Crystal record: Ti2RhS4 (C2/m)

The starting structure is a calculated one from the Alexandria database (agm002182826).

The geometry is from r2SCAN (VASP, 450 eV cutoff) under symmetry constraints. Values from PBEsol (VASP) and the machine-learned potential PET-MAD-S 1.6 follow a separate relaxation.

Computing times, on virtual CPUs of a shared Intel Xeon server
Method | k-points | One run
r2SCAN (VASP) | 11×7×11 | not given
r2SCAN (GPAW) | 11×7×11 | 12 min on 8 CPUs
PBEsol (VASP) | 11×7×11 | not given
r2SCAN-L (VASP) | 11×7×11 | not given
PET-MAD-S 1.6 | n/a | under 1 s on 1 CPU
One run is the wall time to compute the 7-atom cell from scratch, at fixed geometry with those k-points, plus any analysis of its bands, orbitals and charges, which differs between methods.

The formation energy's elemental references include the S8 molecule. The density of states is a broadened average over interpolated bands, and can be 20% or more from the value at the Fermi level itself.

The crystal is monoclinic (C2/m). Its primitive cell in extended XYZ format, in Å:
7
Lattice="0 3.4279 0 -2.6062 0 5.2887 6.3971 -1.7139 -0.027" pbc="T T T"
S 0.357 0 2.387
S 3.434 1.714 2.874
S 4.679 0 0.158
S -0.888 1.714 5.104
Ti 2.597 0 1.398
Ti 1.193 1.714 3.864
Rh 0 0 0

Property | r2SCAN | PBEsol | PET-MAD-S 1.6
Formation energy (eV/atom) | −1.338 | −1.260 | −1.366
Volume per atom (Å³) | 16.53 | 15.82 | 16.53
Bulk modulus (GPa) | n/a | 115 | 97
Density of states at E_F (states/eV per atom) | 0.52 | 0.51 | n/a
Shear modulus (GPa) | n/a | 66 | 55
Debye temperature from elasticity (K) | n/a | 483 | 443
Highest phonon at Γ (cm⁻¹) | n/a | 400 | 357

It has no band gap in r2SCAN, and the states at the Fermi level are mainly Ti d and Rh d.

At 0 K, PBEsol finds no imaginary vibration at the zone centre.